Relaxed structures: Pt3In

In Pt3In, every In atom was replaced by Mg or Cd. Each began in the structure of Pt3In, and the atoms and the lattice relaxed within its symmetry.

Pt3In (Pm-3m), relaxed in r2SCAN-L (VASP):
{"group": "Pm-3m", "cell": {"a": 4.049}, "sites": [["In", "1a", 0, 0, 0], ["Pt", "3c", 0, 0.5, 0.5]]}

Pt3In (Pm-3m), relaxed in rSCAN (GPAW):
{"group": "Pm-3m", "cell": {"a": 4.018}, "sites": [["In", "1a", 0, 0, 0], ["Pt", "3c", 0, 0.5, 0.5]]}

Pt3In (Pm-3m), relaxed in HISS+SOC (our DFT code):
{"group": "Pm-3m", "cell": {"a": 3.988}, "sites": [["In", "1a", 0, 0, 0], ["Pt", "3c", 0, 0.5, 0.5]]}

Pt3Mg (Pm-3m), relaxed in AM05 (VASP):
{"group": "Pm-3m", "cell": {"a": 3.901}, "sites": [["Mg", "1a", 0, 0, 0], ["Pt", "3c", 0, 0.5, 0.5]]}

Pt3Mg (Pm-3m), relaxed in r2SCAN-L (VASP):
{"group": "Pm-3m", "cell": {"a": 3.96}, "sites": [["Mg", "1a", 0, 0, 0], ["Pt", "3c", 0, 0.5, 0.5]]}

Pt3Mg (Pm-3m), relaxed in rSCAN (GPAW):
{"group": "Pm-3m", "cell": {"a": 3.936}, "sites": [["Mg", "1a", 0, 0, 0], ["Pt", "3c", 0, 0.5, 0.5]]}

Pt3Mg (Pm-3m), relaxed in HISS+SOC (our DFT code):
{"group": "Pm-3m", "cell": {"a": 3.901}, "sites": [["Mg", "1a", 0, 0, 0], ["Pt", "3c", 0, 0.5, 0.5]]}

Pt3Cd (Pm-3m), relaxed in r2SCAN-L (VASP):
{"group": "Pm-3m", "cell": {"a": 4.043}, "sites": [["Cd", "1a", 0, 0, 0], ["Pt", "3c", 0, 0.5, 0.5]]}

Pt3Cd (Pm-3m), relaxed in rSCAN (GPAW):
{"group": "Pm-3m", "cell": {"a": 4.008}, "sites": [["Cd", "1a", 0, 0, 0], ["Pt", "3c", 0, 0.5, 0.5]]}

Pt3Cd (Pm-3m), relaxed in HSE06 (our DFT code):
{"group": "Pm-3m", "cell": {"a": 3.999}, "sites": [["Cd", "1a", 0, 0, 0], ["Pt", "3c", 0, 0.5, 0.5]]}

Pt3Cd (Pm-3m), relaxed in HISS+SOC (our DFT code):
{"group": "Pm-3m", "cell": {"a": 3.984}, "sites": [["Cd", "1a", 0, 0, 0], ["Pt", "3c", 0, 0.5, 0.5]]}

Pt3Cd (Pm-3m), held on the lattice of Pt3In, relaxed in r2SCAN (our DFT code):
{"group": "Pm-3m", "cell": {"a": 4.014}, "sites": [["Cd", "1a", 0, 0, 0], ["Pt", "3c", 0, 0.5, 0.5]]}

Pt3Cd (Pm-3m), held on the lattice of Pt3In, relaxed in PBEsol (our DFT code):
{"group": "Pm-3m", "cell": {"a": 3.993}, "sites": [["Cd", "1a", 0, 0, 0], ["Pt", "3c", 0, 0.5, 0.5]]}

Pt3Cd (Pm-3m), held on the lattice of Pt3In, relaxed in AM05 (VASP):
{"group": "Pm-3m", "cell": {"a": 3.985}, "sites": [["Cd", "1a", 0, 0, 0], ["Pt", "3c", 0, 0.5, 0.5]]}

Pt3Cd (Pm-3m), held on the lattice of Pt3In, relaxed in r2SCAN-L (VASP):
{"group": "Pm-3m", "cell": {"a": 4.049}, "sites": [["Cd", "1a", 0, 0, 0], ["Pt", "3c", 0, 0.5, 0.5]]}

Pt3Cd (Pm-3m), held on the lattice of Pt3In, relaxed in rSCAN (GPAW):
{"group": "Pm-3m", "cell": {"a": 4.018}, "sites": [["Cd", "1a", 0, 0, 0], ["Pt", "3c", 0, 0.5, 0.5]]}

Pt3Cd (Pm-3m), held on the lattice of Pt3In, relaxed in HSE06 (our DFT code):
{"group": "Pm-3m", "cell": {"a": 4.005}, "sites": [["Cd", "1a", 0, 0, 0], ["Pt", "3c", 0, 0.5, 0.5]]}

Pt3Cd (Pm-3m), held on the lattice of Pt3In, relaxed in HISS+SOC (our DFT code):
{"group": "Pm-3m", "cell": {"a": 3.988}, "sites": [["Cd", "1a", 0, 0, 0], ["Pt", "3c", 0, 0.5, 0.5]]}
